Relaxed structures: In2GaAl3N6

In In2GaAl3N6, one N atom in 18 (site 6 of 6) was replaced by Si, Ge or Se. All runs used one cell of 36 atoms, in which the atoms and the lattice relaxed.

In2GaAl3N6 (P3m1), relaxed in r2SCAN:
{"group": "P3m1", "cell": {"a": 3.252, "c": 16.015}, "sites": [["Al", "1b", "1/3", "2/3", 0.3413], ["Al", "1c", "2/3", "1/3", 0.4939], ["Al", "1c", "2/3", "1/3", 0.8375], ["Ga", "1b", "1/3", "2/3", 0.9943], ["In", "1b", "1/3", "2/3", 0.6662], ["In", "1c", "2/3", "1/3", 0.1699], ["N", "1b", "1/3", "2/3", 0.1144], ["N", "1b", "1/3", "2/3", 0.4587], ["N", "1b", "1/3", "2/3", 0.8028], ["N", "1c", "2/3", "1/3", 0.3066], ["N", "1c", "2/3", "1/3", 0.6103], ["N", "1c", "2/3", "1/3", 0.9551]]}

Si substituting for N (site 6 of 6) in In2GaAl3N6 (P3m1), 1 in 18, spin-polarized, relaxed in r2SCAN:
{"group": "P31m", "cell": {"a": 5.713, "c": 16.263}, "sites": [["Al", "1a", 0, 0, 0.6584], ["Al", "2b", "1/3", "2/3", 0.6614], ["Al", "3c", 0, 0.6118, 0.1533], ["Al", "3c", 0, 0.6582, 0.5106], ["Ga", "1a", 0, 0, 0.0068], ["Ga", "2b", "1/3", "2/3", 0.996], ["In", "1a", 0, 0, 0.3576], ["In", "2b", "1/3", "2/3", 0.3353], ["In", "3c", 0, 0.6722, 0.8286], ["N", "1a", 0, 0, 0.5421], ["N", "1a", 0, 0, 0.8868], ["N", "2b", "1/3", "2/3", 0.1953], ["N", "2b", "1/3", "2/3", 0.5465], ["N", "2b", "1/3", "2/3", 0.8787], ["N", "3c", 0, 0.649, 0.3963], ["N", "3c", 0, 0.6546, 0.0377], ["N", "3c", 0, 0.6686, 0.6942], ["Si", "1a", 0, 0, 0.2067]]}

Si substituting for N (site 6 of 6) in In2GaAl3N6 (P3m1), 1 in 18, spin-polarized, relaxed in PBE:
{"group": "P31m", "cell": {"a": 5.765, "c": 16.397}, "sites": [["Al", "1a", 0, 0, 0.6584], ["Al", "2b", "1/3", "2/3", 0.6612], ["Al", "3c", 0, 0.6108, 0.1537], ["Al", "3c", 0, 0.6589, 0.5108], ["Ga", "1a", 0, 0, 0.0073], ["Ga", "2b", "1/3", "2/3", 0.9961], ["In", "1a", 0, 0, 0.3565], ["In", "2b", "1/3", "2/3", 0.3358], ["In", "3c", 0, 0.6723, 0.8283], ["N", "1a", 0, 0, 0.5422], ["N", "1a", 0, 0, 0.8867], ["N", "2b", "1/3", "2/3", 0.1957], ["N", "2b", "1/3", "2/3", 0.5463], ["N", "2b", "1/3", "2/3", 0.8785], ["N", "3c", 0, 0.6502, 0.3964], ["N", "3c", 0, 0.6543, 0.0381], ["N", "3c", 0, 0.6686, 0.6937], ["Si", "1a", 0, 0, 0.2056]]}

Ge substituting for N (site 6 of 6) in In2GaAl3N6 (P3m1), 1 in 18, spin-polarized, relaxed in r2SCAN:
{"group": "P31m", "cell": {"a": 5.716, "c": 16.268}, "sites": [["Al", "1a", 0, 0, 0.6583], ["Al", "2b", "1/3", "2/3", 0.6615], ["Al", "3c", 0, 0.6101, 0.153], ["Al", "3c", 0, 0.6575, 0.5108], ["Ga", "1a", 0, 0, 0.0068], ["Ga", "2b", "1/3", "2/3", 0.9958], ["Ge", "1a", 0, 0, 0.2069], ["In", "1a", 0, 0, 0.3594], ["In", "2b", "1/3", "2/3", 0.3351], ["In", "3c", 0, 0.6724, 0.8286], ["N", "1a", 0, 0, 0.542], ["N", "1a", 0, 0, 0.8868], ["N", "2b", "1/3", "2/3", 0.195], ["N", "2b", "1/3", "2/3", 0.5467], ["N", "2b", "1/3", "2/3", 0.8785], ["N", "3c", 0, 0.648, 0.3965], ["N", "3c", 0, 0.6543, 0.0375], ["N", "3c", 0, 0.6687, 0.6942]]}

Ge substituting for N (site 6 of 6) in In2GaAl3N6 (P3m1), 1 in 18, spin-polarized, relaxed in PBE:
{"group": "P31m", "cell": {"a": 5.769, "c": 16.408}, "sites": [["Al", "1a", 0, 0, 0.6583], ["Al", "2b", "1/3", "2/3", 0.6614], ["Al", "3c", 0, 0.608, 0.1532], ["Al", "3c", 0, 0.6581, 0.511], ["Ga", "1a", 0, 0, 0.0072], ["Ga", "2b", "1/3", "2/3", 0.9957], ["Ge", "1a", 0, 0, 0.2059], ["In", "1a", 0, 0, 0.3586], ["In", "2b", "1/3", "2/3", 0.3358], ["In", "3c", 0, 0.6724, 0.8283], ["N", "1a", 0, 0, 0.5422], ["N", "1a", 0, 0, 0.8866], ["N", "2b", "1/3", "2/3", 0.1955], ["N", "2b", "1/3", "2/3", 0.5466], ["N", "2b", "1/3", "2/3", 0.8781], ["N", "3c", 0, 0.649, 0.3967], ["N", "3c", 0, 0.6538, 0.0378], ["N", "3c", 0, 0.6687, 0.6938]]}

Se substituting for N (site 6 of 6) in In2GaAl3N6 (P3m1), 1 in 18, relaxed in r2SCAN:
{"group": "P31m", "cell": {"a": 5.723, "c": 16.316}, "sites": [["Al", "1a", 0, 0, 0.6581], ["Al", "2b", "1/3", "2/3", 0.6613], ["Al", "3c", 0, 0.6093, 0.152], ["Al", "3c", 0, 0.6546, 0.5122], ["Ga", "1a", 0, 0, 0.0027], ["Ga", "2b", "1/3", "2/3", 0.9962], ["In", "1a", 0, 0, 0.3711], ["In", "2b", "1/3", "2/3", 0.3354], ["In", "3c", 0, 0.6706, 0.8277], ["N", "1a", 0, 0, 0.5405], ["N", "1a", 0, 0, 0.8851], ["N", "2b", "1/3", "2/3", 0.1923], ["N", "2b", "1/3", "2/3", 0.5461], ["N", "2b", "1/3", "2/3", 0.8798], ["N", "3c", 0, 0.647, 0.3965], ["N", "3c", 0, 0.6602, 0.039], ["N", "3c", 0, 0.6684, 0.6922], ["Se", "1a", 0, 0, 0.2085]]}

Se substituting for N (site 6 of 6) in In2GaAl3N6 (P3m1), 1 in 18, relaxed in PBE:
{"group": "P31m", "cell": {"a": 5.777, "c": 16.451}, "sites": [["Al", "1a", 0, 0, 0.6581], ["Al", "2b", "1/3", "2/3", 0.6612], ["Al", "3c", 0, 0.6081, 0.1522], ["Al", "3c", 0, 0.6553, 0.5125], ["Ga", "1a", 0, 0, 0.003], ["Ga", "2b", "1/3", "2/3", 0.9962], ["In", "1a", 0, 0, 0.3702], ["In", "2b", "1/3", "2/3", 0.336], ["In", "3c", 0, 0.6707, 0.8275], ["N", "1a", 0, 0, 0.5407], ["N", "1a", 0, 0, 0.8848], ["N", "2b", "1/3", "2/3", 0.1929], ["N", "2b", "1/3", "2/3", 0.5459], ["N", "2b", "1/3", "2/3", 0.8793], ["N", "3c", 0, 0.6478, 0.3966], ["N", "3c", 0, 0.6597, 0.0393], ["N", "3c", 0, 0.6683, 0.6918], ["Se", "1a", 0, 0, 0.2079]]}
